Relaxed structures: GeSiCSn

In GeSiCSn, every Ge atom was replaced by Zr, Nb, Hf or Pb. Each began in the structure of GeSiCSn, and the atoms and the lattice relaxed within its symmetry.

GeSiCSn (P3m1), relaxed in PBE:
{"group": "P3m1", "cell": {"a": 3.766, "c": 12.403}, "sites": [["C", "1a", 0, 0, 0.7698], ["C", "1b", "1/3", "2/3", 0.0052], ["Ge", "1b", "1/3", "2/3", 0.4981], ["Ge", "1c", "2/3", "1/3", 0.2319], ["Si", "1b", "1/3", "2/3", 0.1585], ["Si", "1c", "2/3", "1/3", 0.4266], ["Sn", "1a", 0, 0, 0.9485], ["Sn", "1b", "1/3", "2/3", 0.7134]]}

HfSiCSn (P3m1), held on the lattice of GeSiCSn, relaxed in PBE:
{"group": "P3m1", "cell": {"a": 3.767, "c": 12.402}, "sites": [["C", "1a", 0, 0, 0.7769], ["C", "1b", "1/3", "2/3", 0.984], ["Hf", "1b", "1/3", "2/3", 0.5141], ["Hf", "1c", "2/3", "1/3", 0.2361], ["Si", "1b", "1/3", "2/3", 0.1309], ["Si", "1c", "2/3", "1/3", 0.4286], ["Sn", "1a", 0, 0, 0.9482], ["Sn", "1b", "1/3", "2/3", 0.7334]]}
